Relaxed structures: LaGa2Al2

In LaGa2Al2, one La atom in 9 was replaced by Sr, Ba or Lu. All runs used one cell of 45 atoms, in which the atoms and the lattice relaxed.

LaGa2Al2 (I4/mmm), relaxed in r2SCAN:
{"group": "I4/mmm", "cell": {"a": 4.282, "c": 11.062}, "sites": [["Al", "4d", 0, 0.5, 0.25], ["Ga", "4e", 0, 0, 0.3851], ["La", "2a", 0, 0, 0]]}

LaGa2Al2 (I4/mmm), relaxed in PBEsol:
{"group": "I4/mmm", "cell": {"a": 4.24, "c": 11.035}, "sites": [["Al", "4d", 0, 0.5, 0.25], ["Ga", "4e", 0, 0, 0.3865], ["La", "2a", 0, 0, 0]]}

LaGa2Al2 (I4/mmm), relaxed in r2SCAN+SOC:
{"group": "I4/mmm", "cell": {"a": 4.282, "c": 11.059}, "sites": [["Al", "4d", 0, 0.5, 0.25], ["Ga", "4e", 0, 0, 0.3851], ["La", "2a", 0, 0, 0]]}

Sr substituting for La in LaGa2Al2 (I4/mmm), 1 in 9, relaxed in r2SCAN:
{"group": "I4/mmm", "cell": {"a": 12.874, "c": 11.05}, "sites": [["Al", "4d", 0, 0.5, 0.25], ["Al", "16k", 0.1666, 0.3334, 0.25], ["Al", "16n", 0, 0.1684, 0.2514], ["Ga", "4e", 0, 0, 0.3855], ["Ga", "16m", 0.1665, 0.1665, 0.1156], ["Ga", "16n", 0, 0.3343, 0.3854], ["La", "8h", 0.1676, 0.1676, 0.5], ["La", "8i", 0, 0.3336, 0], ["Sr", "2a", 0, 0, 0]]}

Sr substituting for La in LaGa2Al2 (I4/mmm), 1 in 9, relaxed in PBEsol:
{"group": "I4/mmm", "cell": {"a": 12.75, "c": 11.022}, "sites": [["Al", "4d", 0, 0.5, 0.25], ["Al", "16k", 0.1665, 0.3335, 0.25], ["Al", "16n", 0, 0.168, 0.2513], ["Ga", "4e", 0, 0, 0.3865], ["Ga", "16m", 0.1667, 0.1667, 0.1141], ["Ga", "16n", 0, 0.3341, 0.3866], ["La", "8h", 0.1673, 0.1673, 0.5], ["La", "8i", 0, 0.3337, 0], ["Sr", "2a", 0, 0, 0]]}

Sr substituting for La in LaGa2Al2 (I4/mmm), 1 in 9, relaxed in r2SCAN+SOC:
{"group": "I4/mmm", "cell": {"a": 12.873, "c": 11.046}, "sites": [["Al", "4d", 0, 0.5, 0.25], ["Al", "16k", 0.1666, 0.3334, 0.25], ["Al", "16n", 0, 0.1684, 0.2514], ["Ga", "4e", 0, 0, 0.3855], ["Ga", "16m", 0.1665, 0.1665, 0.1156], ["Ga", "16n", 0, 0.3343, 0.3854], ["La", "8h", 0.1676, 0.1676, 0.5], ["La", "8i", 0, 0.3336, 0], ["Sr", "2a", 0, 0, 0]]}

Ba substituting for La in LaGa2Al2 (I4/mmm), 1 in 9, relaxed in r2SCAN:
{"group": "I4/mmm", "cell": {"a": 12.918, "c": 11.057}, "sites": [["Al", "4d", 0, 0.5, 0.25], ["Al", "16k", 0.166, 0.334, 0.25], ["Al", "16n", 0, 0.1695, 0.2516], ["Ba", "2a", 0, 0, 0], ["Ga", "4e", 0, 0, 0.3845], ["Ga", "16m", 0.1679, 0.1679, 0.1164], ["Ga", "16n", 0, 0.3346, 0.3854], ["La", "8h", 0.1671, 0.1671, 0.5], ["La", "8i", 0, 0.3341, 0]]}

Ba substituting for La in LaGa2Al2 (I4/mmm), 1 in 9, relaxed in PBEsol:
{"group": "I4/mmm", "cell": {"a": 12.791, "c": 11.023}, "sites": [["Al", "4d", 0, 0.5, 0.25], ["Al", "16k", 0.1661, 0.3339, 0.25], ["Al", "16n", 0, 0.1688, 0.251], ["Ba", "2a", 0, 0, 0], ["Ga", "4e", 0, 0, 0.3857], ["Ga", "16m", 0.168, 0.168, 0.1147], ["Ga", "16n", 0, 0.3342, 0.3866], ["La", "8h", 0.1668, 0.1668, 0.5], ["La", "8i", 0, 0.3343, 0]]}

Ba substituting for La in LaGa2Al2 (I4/mmm), 1 in 9, relaxed in r2SCAN+SOC:
{"group": "I4/mmm", "cell": {"a": 12.917, "c": 11.055}, "sites": [["Al", "4d", 0, 0.5, 0.25], ["Al", "16k", 0.166, 0.334, 0.25], ["Al", "16n", 0, 0.1696, 0.2515], ["Ba", "2a", 0, 0, 0], ["Ga", "4e", 0, 0, 0.3845], ["Ga", "16m", 0.1679, 0.1679, 0.1164], ["Ga", "16n", 0, 0.3346, 0.3854], ["La", "8h", 0.1672, 0.1672, 0.5], ["La", "8i", 0, 0.3341, 0]]}

Lu substituting for La in LaGa2Al2 (I4/mmm), 1 in 9, relaxed in r2SCAN:
{"group": "I4/mmm", "cell": {"a": 12.786, "c": 11.048}, "sites": [["Al", "4d", 0, 0.5, 0.25], ["Al", "16k", 0.167, 0.333, 0.25], ["Al", "16n", 0, 0.1649, 0.2494], ["Ga", "4e", 0, 0, 0.3865], ["Ga", "16m", 0.165, 0.165, 0.1137], ["Ga", "16n", 0, 0.3328, 0.3851], ["La", "8h", 0.1672, 0.1672, 0.5], ["La", "8i", 0, 0.3329, 0], ["Lu", "2a", 0, 0, 0]]}

Lu substituting for La in LaGa2Al2 (I4/mmm), 1 in 9, relaxed in PBEsol:
{"group": "I4/mmm", "cell": {"a": 12.659, "c": 11.044}, "sites": [["Al", "4d", 0, 0.5, 0.25], ["Al", "16k", 0.167, 0.333, 0.25], ["Al", "16n", 0, 0.1656, 0.2502], ["Ga", "4e", 0, 0, 0.3878], ["Ga", "16m", 0.1648, 0.1648, 0.1126], ["Ga", "16n", 0, 0.3332, 0.3867], ["La", "8h", 0.1674, 0.1674, 0.5], ["La", "8i", 0, 0.3326, 0], ["Lu", "2a", 0, 0, 0]]}

Lu substituting for La in LaGa2Al2 (I4/mmm), 1 in 9, relaxed in r2SCAN+SOC:
{"group": "I4/mmm", "cell": {"a": 12.785, "c": 11.046}, "sites": [["Al", "4d", 0, 0.5, 0.25], ["Al", "16k", 0.167, 0.333, 0.25], ["Al", "16n", 0, 0.1649, 0.2494], ["Ga", "4e", 0, 0, 0.3865], ["Ga", "16m", 0.1649, 0.1649, 0.1137], ["Ga", "16n", 0, 0.3328, 0.3851], ["La", "8h", 0.1672, 0.1672, 0.5], ["La", "8i", 0, 0.3329, 0], ["Lu", "2a", 0, 0, 0]]}
